Relaxed structures: CaZn2Al2

One point defect at a time was put into CaZn2Al2: Ca-on-Al antisite; Ca vacancy. The perfect cell has 25 atoms. Its lattice was held, and the atoms relaxed.

CaZn2Al2 (I4/mmm), relaxed in PBEsol:
{"group": "I4/mmm", "cell": {"a": 4.084, "c": 11.206}, "sites": [["Al", "4d", 0, 0.5, 0.25], ["Ca", "2a", 0, 0, 0], ["Zn", "4e", 0, 0, 0.3915]]}

A neutral Ca-on-Al antisite in CaZn2Al2 (I4/mmm), 25-atom cell, relaxed in r2SCAN:
{"group": "I-4", "cell": {"a": 9.188, "c": 11.247}, "sites": [["Al", "2c", 0, 0.5, 0.25], ["Al", "8g", 0.097, 0.798, 0.2537], ["Al", "8g", 0.1041, 0.8113, 0.7519], ["Ca", "2a", 0, 0, 0], ["Ca", "2d", 0, 0.5, 0.75], ["Ca", "8g", 0.0987, 0.2959, 0.4963], ["Zn", "4e", 0, 0, 0.3923], ["Zn", "8g", 0.0955, 0.3048, 0.1067], ["Zn", "8g", 0.1102, 0.2808, 0.8929]]}

A neutral Ca-on-Al antisite in CaZn2Al2 (I4/mmm), 25-atom cell, relaxed in PBEsol:
{"group": "I-4", "cell": {"a": 9.132, "c": 11.206}, "sites": [["Al", "2c", 0, 0.5, 0.25], ["Al", "8g", 0.0974, 0.7977, 0.2544], ["Al", "8g", 0.1039, 0.8106, 0.7519], ["Ca", "2a", 0, 0, 0], ["Ca", "2d", 0, 0.5, 0.75], ["Ca", "8g", 0.0986, 0.2961, 0.4965], ["Zn", "4e", 0, 0, 0.3929], ["Zn", "8g", 0.0948, 0.3044, 0.1062], ["Zn", "8g", 0.1102, 0.2808, 0.8934]]}

A neutral Ca vacancy in CaZn2Al2 (I4/mmm), 25-atom cell, relaxed in r2SCAN:
{"group": "I4/m", "cell": {"a": 9.188, "c": 11.247}, "sites": [["Al", "4d", 0, 0.5, 0.25], ["Al", "16i", 0.1005, 0.8009, 0.2508], ["Ca", "8h", 0.0994, 0.3005, 0.5], ["Zn", "4e", 0, 0, 0.3909], ["Zn", "16i", 0.0977, 0.2966, 0.1092]]}

A neutral Ca vacancy in CaZn2Al2 (I4/mmm), 25-atom cell, relaxed in PBEsol:
{"group": "I4/m", "cell": {"a": 9.132, "c": 11.206}, "sites": [["Al", "4d", 0, 0.5, 0.25], ["Al", "16i", 0.1008, 0.8005, 0.2515], ["Ca", "8h", 0.099, 0.3005, 0.5], ["Zn", "4e", 0, 0, 0.3916], ["Zn", "16i", 0.0973, 0.2957, 0.1084]]}
